Relaxed structures: In3NPAs

In In3NPAs, every In atom was replaced by Al or Ga. Each began in the structure of In3NPAs, and the atoms and the lattice relaxed within its symmetry.

In3NPAs (Imm2), relaxed in PBEsol+D3(BJ) (SIESTA):
{"group": "Imm2", "cell": {"a": 4.005, "b": 4.007, "c": 16.676}, "sites": [["As", "2b", 0, 0.5, 0.9078], ["In", "2a", 0, 0, 0.0042], ["In", "2a", 0, 0, 0.3107], ["In", "2a", 0, 0, 0.6851], ["N", "2b", 0, 0.5, 0.2477], ["P", "2b", 0, 0.5, 0.5945]]}

Ga3NPAs (Imm2), relaxed in PBEsol+D3(BJ) (SIESTA):
{"group": "Imm2", "cell": {"a": 3.688, "b": 3.69, "c": 15.393}, "sites": [["As", "2b", 0, 0.5, 0.5924], ["Ga", "2a", 0, 0, 0.3145], ["Ga", "2a", 0, 0, 0.6902], ["Ga", "2a", 0, 0, 0.9953], ["N", "2b", 0, 0.5, 0.2525], ["P", "2b", 0, 0.5, 0.9052]]}
